CrCo2Se4 (C2/m)

This crystal was built from FeCo2Se4 (C2/m) by replacing Fe by Cr.

Method
Structure relaxed by r2SCAN in the program VASP. Relaxed separately: PBEsol (VASP) and the machine-learned potential SevenNet-l3i5.

Computing times, on virtual CPUs of a shared Intel Xeon server
Method | k-points | One run
r2SCAN (VASP) | 12×8×12 | 25 min on 16 CPUs
PBEsol (VASP) | 12×8×12 | 4.6 min on 16 CPUs
SevenNet-l3i5 | n/a | under 1 s on 1 CPU
One run is the wall time to compute the 7-atom cell from scratch, at fixed geometry with those k-points, plus any analysis of its bands, orbitals and charges, which differs between methods.

r2SCAN tends to overstate a metal's moments. The density of states is a broadened average over interpolated bands, and can be 20% or more from the value at the Fermi level itself. The spins were started parallel, and another order may lie lower.

Structure
{"space_group": "C2/m (No. 12)", "abc_angstrom": [12.607, 3.584, 6.225], "angles": [90, 118.7, 90], "sites": [["Cr", "2a", 0, 0, 0], ["Co", "4i", 0.2571, 0, 0.2728], ["Se", "4i", 0.1339, 0, 0.4657], ["Se", "4i", 0.3639, 0, 0.03]]}

Properties
Property | r2SCAN | PBEsol | SevenNet-l3i5
Formation energy (eV/atom) | n/a | −0.363 | −0.350
Spin moment per atom (μB) | 0.57 | 0.26 | n/a
Volume per atom (Å³) | 17.62 | 16.01 | 17.46
Bulk modulus (GPa) | n/a | n/a | 80
Density of states at E_F (states/eV per atom) | 0.23 | 0.74 | n/a

It has no band gap in r2SCAN, and the states at the Fermi level are mainly Co d and Se p.

Stability
At 0 K, SevenNet-l3i5 finds no imaginary vibration in a supercell of 56 atoms.